Crystal record: Y2Ir6AlB3 (P-6m2)

Y2Ir6AlB3 was derived from YIr3B2 (C2/m) by replacing 25% of the B by Al in an ordered pattern.

Method
The geometry is from r2SCAN (our DFT code, 500 eV cutoff) under symmetry constraints. Single-point runs followed with LDA (GPAW). Values from PBEsol (our DFT code) and the machine-learned potential PET-OMat-S follow a separate relaxation.

Computing times, on virtual CPUs of a shared AMD EPYC server
Method | k-points | One run
r2SCAN (our DFT code) | 7×7×5 | 72 s on 1 CPU
PBEsol (our DFT code) | 7×7×5 | 44 s on 1 CPU
LDA (GPAW) | 7×7×5 | not given
rSCAN (VASP) | 7×7×5 | not given
PET-OMat-S | n/a | under 1 s on 1 CPU
One run is the wall time to compute the 12-atom cell from scratch, at fixed geometry with those k-points, plus any analysis of its bands, orbitals and charges, which differs between methods.

The density of states is a broadened average over interpolated bands, and can be 20% or more from the value at the Fermi level itself.

Structure
{"space_group": "P-6m2 (No. 187)", "abc_angstrom": [5.462, 5.462, 6.663], "angles": [90, 90, 120], "sites": [["Al", "1e", 0.6667, 0.3333, 0], ["B", "1f", 0.6667, 0.3333, 0.5], ["B", "1c", 0.3333, 0.6667, 0], ["B", "1d", 0.3333, 0.6667, 0.5], ["Y", "1a", 0, 0, 0], ["Y", "1b", 0, 0, 0.5], ["Ir", "6n", 0.0072, 0.5036, 0.2735]]}

Properties
Property | r2SCAN | PBEsol | PET-OMat-S | LDA
Formation energy (eV/atom) | −0.742 | −0.664 | −0.668 | n/a
Volume per atom (Å³) | 14.35 | 14.17 | 14.57 | n/a
Bulk modulus (GPa) | 234 | 236 | n/a | n/a
Density of states within 0.4 eV of E_F (states/eV per atom) | 0.36 | 0.39 | n/a | 0.40
Shear modulus (GPa) | 45 | n/a | n/a | n/a

It has no band gap in r2SCAN.

Stability
At 0 K, PBEsol finds no imaginary vibration at the zone centre, though PET-OMat-S finds almost no stiffness against one strain. Its r2SCAN energy of mixing from YIr3B2 and YIr3Al2 in the P6/mmm structure is +54 meV/atom.